KLi2F3 (I4/mmm)

The starting structure is a calculated one from the Alexandria database (agm002156251).

How was it computed?
The geometry is from PBEsol (VASP, 520 eV cutoff) under symmetry constraints. Single-point runs followed with the hybrid HSE06 (Quantum ESPRESSO). Values from the machine-learned potential PET-MAD-S 1.6 follow a separate relaxation.

Computing times, on virtual CPUs of a shared AMD EPYC server
Method | k-points | One run
PBEsol (VASP) | 7×7×7 | not given
r2SCAN (Quantum ESPRESSO) | 7×7×7 | 5.7 min on 2 CPUs
TM (VASP) | 7×7×7 | not given
M08-SO (VASP) | 4×4×4 | not given
HSE06 (Quantum ESPRESSO) | 4×4×4 | 14 min on 8 CPUs
HSE06+BSE (VASP) | 6×6×6 | not given
PET-MAD-S 1.6 | n/a | under 1 s on 1 CPU
One run is the wall time to compute the 6-atom cell from scratch, at fixed geometry with those k-points, plus any analysis of its bands, orbitals and charges, which differs between methods. The time of a method with +BSE in its name includes its semilocal bands and screening, but not the run whose gap it borrows.

Where are the atoms?
The crystal is tetragonal (I4/mmm). Its primitive cell in JSON:
{"lattice_angstrom": [[-3.7615, 0.0, 0.0], [0.0, 3.7615, 0.0], [1.8808, -1.8808, -4.8566]], "species": ["Li", "Li", "F", "F", "F", "K"], "fractional": [[0.6926, 0.6926, 0.3851], [0.3074, 0.3074, 0.6149], [0.5, 0.5, 0.0], [0.75, 0.25, 0.5], [0.25, 0.75, 0.5], [0.0, 0.0, 0.0]]}

What does the calculation predict?
Band gap (eV): PBEsol gives 6.92, HSE06 gives 9.19
Formation energy (eV/atom): PBEsol gives −2.875, PET-MAD-S 1.6 gives −3.106
Volume per atom (Å³): PBEsol gives 11.45, PET-MAD-S 1.6 gives 11.38
Mean static permittivity: PBEsol gives 8.7

In PBEsol the gap is indirect; the valence edge is mainly F p; the conduction edge is mainly K s and F s. M08-SO typically makes a semiconductor's gap 1.7 eV too wide. The hybrid M08-SO in the program VASP disagrees on the band gap, giving 12.45 eV. Excitons were added by the Bethe-Salpeter equation (HSE06+BSE, in VASP), on PBEsol bands moved rigidly to the gap of HSE06. In tests, such excitons' binding energies lay up to 35% above those of published calculations. The ions are held still. In a polar crystal their screening weakens the real binding, at times severalfold if it is well under 1 eV. The equation's k-mesh and limited bands can put its refractive index 5% off, or 10% near the absorption edge. HSE06's gap is often 1 to 3 eV too narrow in a wide-gap crystal, and about 1 eV in a thin film, which puts the excitons too low by as much, and an index up to 15% too high. In HSE06+BSE, the lowest direct exciton's binding energy is 1.76 eV, the lowest bright exciton's energy is 7.70 eV and the mean refractive index at 589 nm is 1.48. The binding energy counts from the smallest direct gap, and that exciton is bright.

What is known of its stability?
At 0 K, PBEsol finds it unstable against strain, though LDA in the program GPAW finds no imaginary vibration at the zone centre.